Relaxed structures: Mg3ZnTe4

In Mg3ZnTe4, a fraction x of the Te atoms was replaced by Se. Every composition used one cell of 16 atoms with 8 of these sites, and the atoms and the lattice relaxed.

Mg3ZnTe2Se2 (Cmmm), relaxed in r2SCAN (VASP) (doubtful):
{"group": "Cmmm", "cell": {"a": 8.014, "b": 11.583, "c": 3.98}, "sites": [["Mg", "2d", 0, 0, 0.5], ["Mg", "4e", 0.25, 0.25, 0], ["Se", "4j", 0, 0.2358, 0.5], ["Te", "4g", 0.2331, 0.5, 0], ["Zn", "2c", 0, 0.5, 0.5]]}

Mg3ZnTe2Se2 (Cmmm), relaxed in PBEsol (VASP):
{"group": "Cmmm", "cell": {"a": 7.974, "b": 11.492, "c": 3.955}, "sites": [["Mg", "2d", 0, 0, 0.5], ["Mg", "4e", 0.25, 0.25, 0], ["Se", "4j", 0, 0.2379, 0.5], ["Te", "4g", 0.2329, 0.5, 0], ["Zn", "2c", 0, 0.5, 0.5]]}

Mg3ZnTeSe3 (Imma), unstable to distortion according to a learned potential, relaxed in PBEsol (VASP):
{"group": "Imma", "cell": {"a": 7.761, "b": 11.24, "c": 7.821}, "sites": [["Mg", "4a", 0, 0, 0], ["Mg", "4b", 0, 0, 0.5], ["Mg", "4d", 0.25, 0.25, 0.75], ["Se", "4e", 0, 0.25, 0.5048], ["Se", "8g", 0.25, 0.0079, 0.75], ["Te", "4e", 0, 0.25, 0.0302], ["Zn", "4c", 0.25, 0.25, 0.25]]}

Mg3ZnSe4 (Cmmm), relaxed in r2SCAN (VASP):
{"group": "Cmmm", "cell": {"a": 7.671, "b": 10.887, "c": 3.835}, "sites": [["Mg", "2d", 0, 0, 0.5], ["Mg", "4e", 0.25, 0.25, 0], ["Se", "4g", 0.2424, 0.5, 0], ["Se", "4j", 0, 0.2501, 0.5], ["Zn", "2c", 0, 0.5, 0.5]]}
